Relaxed structures: Ru5RhPt2

A uniaxial stress strained Ru5RhPt2 along [11-20]. Positive strain is tensile. The atoms and the rest of the lattice relaxed, so that the only stress is the imposed one.

Ru5RhPt2 (P3m1), +0.75% uniaxial strain along [11-20], relaxed in r2SCAN (VASP):
{"group": "Cm", "cell": {"a": 4.707, "b": 2.744, "c": 17.486, "beta": 90.06}, "sites": [["Pt", "2a", 0.1669, 0.5, 0.3056], ["Pt", "2a", 0.3321, 0, 0.4444], ["Rh", "2a", 0.3334, 0, 0.9364], ["Ru", "2a", 0.1669, 0.5, 0.5735], ["Ru", "2a", 0.1674, 0.5, 0.0606], ["Ru", "2a", 0.1675, 0.5, 0.8113], ["Ru", "2a", 0.3328, 0, 0.1767], ["Ru", "2a", 0.3331, 0, 0.6915]]}

Ru5RhPt2 (P3m1), +0.75% uniaxial strain along [11-20], relaxed in PBEsol (VASP):
{"group": "Cm", "cell": {"a": 4.678, "b": 2.728, "c": 17.364, "beta": 90.06}, "sites": [["Pt", "2a", 0.1673, 0.5, 0.306], ["Pt", "2a", 0.3318, 0, 0.444], ["Rh", "2a", 0.3333, 0, 0.9366], ["Ru", "2a", 0.1668, 0.5, 0.5728], ["Ru", "2a", 0.1674, 0.5, 0.8114], ["Ru", "2a", 0.1675, 0.5, 0.0606], ["Ru", "2a", 0.3329, 0, 0.1773], ["Ru", "2a", 0.333, 0, 0.6913]]}

Ru5RhPt2 (P3m1), +1.5% uniaxial strain along [11-20], relaxed in r2SCAN (VASP):
{"group": "Cm", "cell": {"a": 4.696, "b": 2.764, "c": 17.449, "beta": 90.13}, "sites": [["Pt", "2a", 0.1674, 0.5, 0.3057], ["Pt", "2a", 0.3306, 0, 0.4444], ["Rh", "2a", 0.3335, 0, 0.9365], ["Ru", "2a", 0.167, 0.5, 0.5733], ["Ru", "2a", 0.1681, 0.5, 0.0607], ["Ru", "2a", 0.1681, 0.5, 0.8113], ["Ru", "2a", 0.3325, 0, 0.1768], ["Ru", "2a", 0.3328, 0, 0.6914]]}

Ru5RhPt2 (P3m1), +1.5% uniaxial strain along [11-20], relaxed in PBEsol (VASP):
{"group": "Cm", "cell": {"a": 4.668, "b": 2.748, "c": 17.33, "beta": 90.12}, "sites": [["Pt", "2a", 0.168, 0.5, 0.306], ["Pt", "2a", 0.3304, 0, 0.444], ["Rh", "2a", 0.3333, 0, 0.9366], ["Ru", "2a", 0.1669, 0.5, 0.5727], ["Ru", "2a", 0.1681, 0.5, 0.8114], ["Ru", "2a", 0.1682, 0.5, 0.0607], ["Ru", "2a", 0.3326, 0, 0.1774], ["Ru", "2a", 0.3326, 0, 0.6912]]}

Ru5RhPt2 (P3m1), +2.25% uniaxial strain along [11-20], relaxed in r2SCAN (VASP):
{"group": "Cm", "cell": {"a": 4.687, "b": 2.785, "c": 17.41, "beta": 90.18}, "sites": [["Pt", "2a", 0.1683, 0.5, 0.3058], ["Pt", "2a", 0.3292, 0, 0.4443], ["Rh", "2a", 0.3335, 0, 0.9365], ["Ru", "2a", 0.167, 0.5, 0.5731], ["Ru", "2a", 0.1686, 0.5, 0.8113], ["Ru", "2a", 0.1688, 0.5, 0.0608], ["Ru", "2a", 0.3323, 0, 0.177], ["Ru", "2a", 0.3324, 0, 0.6913]]}

Ru5RhPt2 (P3m1), +2.25% uniaxial strain along [11-20], relaxed in PBEsol (VASP):
{"group": "Cm", "cell": {"a": 4.658, "b": 2.768, "c": 17.294, "beta": 90.17}, "sites": [["Pt", "2a", 0.1689, 0.5, 0.3061], ["Pt", "2a", 0.3289, 0, 0.4439], ["Rh", "2a", 0.3332, 0, 0.9366], ["Ru", "2a", 0.1669, 0.5, 0.5725], ["Ru", "2a", 0.1685, 0.5, 0.8114], ["Ru", "2a", 0.169, 0.5, 0.0608], ["Ru", "2a", 0.3321, 0, 0.6911], ["Ru", "2a", 0.3325, 0, 0.1776]]}

Ru5RhPt2 (P3m1), +2.25% uniaxial strain along [11-20], other dimensions held, relaxed in r2SCAN (VASP):
{"group": "Cm", "cell": {"a": 4.717, "b": 2.785, "c": 17.519, "beta": 90.0}, "sites": [["Pt", "2a", 0.1657, 0.5, 0.6946], ["Pt", "2a", 0.3323, 0, 0.5554], ["Rh", "2a", 0.3333, 0, 0.0635], ["Ru", "2a", 0.1674, 0.5, 0.9392], ["Ru", "2a", 0.1684, 0.5, 0.1888], ["Ru", "2a", 0.1684, 0.5, 0.4264], ["Ru", "2a", 0.331, 0, 0.8235], ["Ru", "2a", 0.3336, 0, 0.3086]]}

Ru5RhPt2 (P3m1), +2.25% uniaxial strain along [11-20], other dimensions held, relaxed in PBEsol (VASP):
{"group": "Cm", "cell": {"a": 4.689, "b": 2.768, "c": 17.397, "beta": 90.0}, "sites": [["Pt", "2a", 0.1667, 0.5, 0.6942], ["Pt", "2a", 0.3316, 0, 0.5558], ["Rh", "2a", 0.3331, 0, 0.0634], ["Ru", "2a", 0.1677, 0.5, 0.9392], ["Ru", "2a", 0.1681, 0.5, 0.4271], ["Ru", "2a", 0.1682, 0.5, 0.1887], ["Ru", "2a", 0.3314, 0, 0.8228], ["Ru", "2a", 0.3332, 0, 0.3088]]}
